Crystal record: InB3N4 (Amm2)

InB3N4 was built from AlB3N4 (Amm2; itself made from BN by substitution) by replacing Al by In.

The geometry is from rVV10 (420 eV cutoff) under symmetry constraints. Single-point runs followed with the hybrid HSE06.

Computing times, on virtual CPUs of a shared Intel Xeon (Granite Rapids) server
Method | k-points | One run
rVV10 | 12×4×4 | 2.7 min on 1 CPU
HSE06 | 7×3×3 | 8.5 min on 1 CPU
One run is the wall time to compute the 16-atom cell from scratch, at fixed geometry with those k-points, plus any analysis of its bands, orbitals and charges, which differs between methods.

A machine-learned potential finds that this structure, once disturbed, distorts and gains at least 575 meV per atom. The geometry comes from the rVV10 functional, which tends to make lattice constants too large, by up to about 3%.

Property | rVV10 | HSE06
Band gap (eV) | 0.00 | 0.86
Formation energy (eV/atom) | −0.108 | n/a
Volume per atom (Å³) | 11.76 | n/a

It has no band gap in rVV10. The tight-binding model GFN1-xTB has no result, as it relaxes the parent to another structure.

The crystal is orthorhombic (Amm2). Its primitive cell in POSCAR format:
InB3N4
1.0
2.6888 0 0
0 6.7169 5.2075
0 -6.7169 5.2075
B N In
6 8 2
Direct
0 0.4921 0.9937
0.5 0.2379 0.7424
0 0.8904 0.8904
0 0.9937 0.4921
0.5 0.6979 0.6979
0.5 0.7424 0.2379
0.5 0.4202 0.9248
0 0.0189 0.0189
0 0.1707 0.6707
0.5 0.8299 0.8299
0.5 0.9248 0.4202
0 0.642 0.642
0 0.6707 0.1707
0.5 0.3275 0.3275
0.5 0.1494 0.1494
0 0.458 0.458

In has 3 N at 1.86 to 1.92 Å; B has 3 N at 1.34 to 1.90 Å.